Relaxed structures: HfCuGe

Films of HfCuGe with (001) faces were cut to different thicknesses. Each has the bulk's composition, and bare surfaces. Indices refer to the conventional cell of the ordered crystal (I4/mmm). The in-plane lattice was held at the bulk's, and all atoms relaxed.

HfCuGe (I4/mmm), relaxed in PBEsol (Quantum ESPRESSO):
{"group": "I4/mmm", "cell": {"a": 3.741, "c": 13.341}, "sites": [["Cu", "4c", 0, 0.5, 0], ["Ge", "4e", 0, 0, 0.1265], ["Hf", "4e", 0, 0, 0.3303]]}

The (001) surface of HfCuGe (I4/mmm), 6.7 Å film, relaxed in PBEsol (Quantum ESPRESSO):
6
Lattice="3.7411 0 0 0 3.7411 0 0 0 17.5225" pbc="T T F"
Hf 0 0 6.68
Ge 1.871 1.871 6.774
Cu 1.871 0 8.761
Cu 0 1.871 8.761
Ge 1.871 1.871 10.749
Hf 0 0 10.842

The (001) surface of HfCuGe (I4/mmm), 13.3 Å film, relaxed in PBEsol (Quantum ESPRESSO):
12
Lattice="3.7411 0 0 0 3.7411 0 0 0 24.1907" pbc="T T F"
Hf 0 0 6.69
Ge 1.871 1.871 6.791
Cu 1.871 0 8.754
Cu 0 1.871 8.754
Ge 1.871 1.871 10.453
Hf 0 0 11.021
Hf 1.871 1.871 13.17
Ge 0 0 13.737
Cu 1.871 0 15.437
Cu 0 1.871 15.437
Ge 0 0 17.4
Hf 1.871 1.871 17.5

The (001) surface of HfCuGe (I4/mmm), 20.0 Å film, relaxed in PBEsol (Quantum ESPRESSO):
18
Lattice="3.7411 0 0 0 3.7411 0 0 0 30.859" pbc="T T F"
Hf 0 0 6.675
Ge 1.871 1.871 6.779
Cu 1.871 0 8.744
Cu 0 1.871 8.744
Ge 1.871 1.871 10.448
Hf 0 0 11.008
Hf 1.871 1.871 13.158
Ge 0 0 13.739
Cu 1.871 0 15.429
Cu 0 1.871 15.429
Ge 0 0 17.12
Hf 1.871 1.871 17.701
Hf 0 0 19.851
Ge 1.871 1.871 20.411
Cu 1.871 0 22.115
Cu 0 1.871 22.115
Ge 1.871 1.871 24.08
Hf 0 0 24.184
